Computed properties of Rb3ClI2 (P-3m1)

This crystal was derived from Cs3ClI2 (P-3m1) by replacing Cs by Rb.

The geometry is from HSE06 (VASP, 450 eV cutoff) under symmetry constraints. Values from r2SCAN (VASP), the machine-learned potential MACE-MPA-0 and r2SCAN+D4 (VASP) follow a separate relaxation.

Computing times, on virtual CPUs of a shared Intel Xeon server
Method | k-points | One run
HSE06 (VASP) | 5×5×2 | 4.7 min on 12 CPUs
r2SCAN (VASP) | 6×6×2 | 1.9 min on 1 CPU
r2SCAN+D4 (VASP) | 6×6×2 | 3.5 min on 1 CPU
TM (VASP) | 6×6×2 | 7.9 min on 4 CPUs
r2SCANh (VASP) | 3×3×1 | 3.6 min on 1 CPU
MACE-MPA-0 | n/a | under 1 s on 1 CPU
One run is the wall time to compute the 6-atom cell from scratch, at fixed geometry with those k-points, plus any analysis of its bands, orbitals and charges, which differs between methods. Semilocal runs correct the energies, forces and stresses of HSE06 (VASP) for a coarse k-mesh, and a single run's time leaves them out.

Spin-orbit coupling is left out of the properties listed below, though the crystal holds I. The formation energy's elemental references include the I2 molecule.

The crystal is trigonal (P-3m1). Its primitive cell in fractional coordinates:
a, b, c = 5.057, 5.057, 12.523 Å; α, β, γ = 90°, 90°, 120°
Cl 0 0 0.5
I 0.3333 0.6667 0.8212
I 0.6667 0.3333 0.1788
Rb 0 0 0
Rb 0.3333 0.6667 0.3573
Rb 0.6667 0.3333 0.6427

Band gap (eV): HSE06 gives 4.78, r2SCAN gives 4.38, r2SCAN+D4 gives 4.41
Formation energy (eV/atom): HSE06 gives −1.806, r2SCAN gives −1.957, MACE-MPA-0 gives −1.763, r2SCAN+D4 gives −1.992
Volume per atom (Å³): HSE06 gives 46.23, r2SCAN gives 45.33, MACE-MPA-0 gives 46.05, r2SCAN+D4 gives 44.69
Bulk modulus (GPa): MACE-MPA-0 gives 11
Harmonic-mean electron mass (m_e): r2SCAN gives 0.376, r2SCAN+D4 gives 0.374
Harmonic-mean hole mass (m_e): r2SCAN gives 1.51, r2SCAN+D4 gives 1.47
Shear modulus (GPa): MACE-MPA-0 gives 6
Debye temperature from elasticity (K): MACE-MPA-0 gives 121

In HSE06 the gap is direct; the valence edge is mainly I p; the conduction edge is mainly I s and Rb s.

At 0 K, PBEsol in the program Quantum ESPRESSO finds no imaginary vibration at the zone centre.